Relaxed structures: Pd12Au3Bi

In Pd12Au3Bi, one Pd atom in 24 (site 3 of 5) was replaced by Li or Ag. All runs used one cell of 32 atoms, in which the atoms and the lattice relaxed.

Li substituting for Pd (site 3 of 5) in Pd12Au3Bi (P4/mmm), 1 in 24, relaxed in r2SCAN:
{"group": "I4mm", "cell": {"a": 5.663, "c": 31.702}, "sites": [["Au", "4b", 0, 0.5, 0.0004], ["Au", "4b", 0, 0.5, 0.1228], ["Au", "4b", 0, 0.5, 0.3772], ["Bi", "4b", 0, 0.5, 0.2497], ["Li", "2a", 0, 0, 0.1227], ["Pd", "2a", 0, 0, 0.0003], ["Pd", "2a", 0, 0, 0.2489], ["Pd", "2a", 0, 0, 0.3773], ["Pd", "2a", 0, 0, 0.4997], ["Pd", "2a", 0, 0, 0.6227], ["Pd", "2a", 0, 0, 0.7507], ["Pd", "2a", 0, 0, 0.8773], ["Pd", "8c", 0.2486, 0.2486, 0.0619], ["Pd", "8c", 0.2495, 0.2495, 0.3149], ["Pd", "8c", 0.2498, 0.2498, 0.9388], ["Pd", "8c", 0.2499, 0.2499, 0.1844]]}

Li substituting for Pd (site 3 of 5) in Pd12Au3Bi (P4/mmm), 1 in 24, relaxed in PBEsol:
{"group": "I4mm", "cell": {"a": 5.605, "c": 31.531}, "sites": [["Au", "4b", 0, 0.5, 0.0004], ["Au", "4b", 0, 0.5, 0.1227], ["Au", "4b", 0, 0.5, 0.3774], ["Bi", "4b", 0, 0.5, 0.2497], ["Li", "2a", 0, 0, 0.1226], ["Pd", "2a", 0, 0, 0.0004], ["Pd", "2a", 0, 0, 0.2489], ["Pd", "2a", 0, 0, 0.3773], ["Pd", "2a", 0, 0, 0.4997], ["Pd", "2a", 0, 0, 0.6227], ["Pd", "2a", 0, 0, 0.7506], ["Pd", "2a", 0, 0, 0.8773], ["Pd", "8c", 0.2489, 0.2489, 0.0618], ["Pd", "8c", 0.2495, 0.2495, 0.3152], ["Pd", "8c", 0.2498, 0.2498, 0.9388], ["Pd", "8c", 0.2499, 0.2499, 0.6843]]}

Ag substituting for Pd (site 3 of 5) in Pd12Au3Bi (P4/mmm), 1 in 24, relaxed in r2SCAN:
{"group": "I4mm", "cell": {"a": 5.688, "c": 31.659}, "sites": [["Ag", "2a", 0, 0, 0.1232], ["Au", "4b", 0, 0.5, 0.1227], ["Au", "4b", 0, 0.5, 0.3772], ["Au", "4b", 0, 0.5, 0.4997], ["Bi", "4b", 0, 0.5, 0.2504], ["Pd", "2a", 0, 0, 0.2498], ["Pd", "2a", 0, 0, 0.3773], ["Pd", "2a", 0, 0, 0.499], ["Pd", "2a", 0, 0, 0.6227], ["Pd", "2a", 0, 0, 0.751], ["Pd", "2a", 0, 0, 0.8772], ["Pd", "2a", 0, 0, 0.9996], ["Pd", "8c", 0.248, 0.248, 0.6856], ["Pd", "8c", 0.2488, 0.2488, 0.5607], ["Pd", "8c", 0.2496, 0.2496, 0.3152], ["Pd", "8c", 0.2498, 0.2498, 0.9384]]}

Ag substituting for Pd (site 3 of 5) in Pd12Au3Bi (P4/mmm), 1 in 24, relaxed in PBEsol:
{"group": "I4mm", "cell": {"a": 5.626, "c": 31.508}, "sites": [["Ag", "2a", 0, 0, 0.1231], ["Au", "4b", 0, 0.5, 0.1226], ["Au", "4b", 0, 0.5, 0.3774], ["Au", "4b", 0, 0.5, 0.4997], ["Bi", "4b", 0, 0.5, 0.2504], ["Pd", "2a", 0, 0, 0.2498], ["Pd", "2a", 0, 0, 0.3774], ["Pd", "2a", 0, 0, 0.4991], ["Pd", "2a", 0, 0, 0.6227], ["Pd", "2a", 0, 0, 0.7509], ["Pd", "2a", 0, 0, 0.8773], ["Pd", "2a", 0, 0, 0.9997], ["Pd", "8c", 0.2481, 0.2481, 0.6853], ["Pd", "8c", 0.2488, 0.2488, 0.5607], ["Pd", "8c", 0.2497, 0.2497, 0.3154], ["Pd", "8c", 0.2498, 0.2498, 0.9385]]}
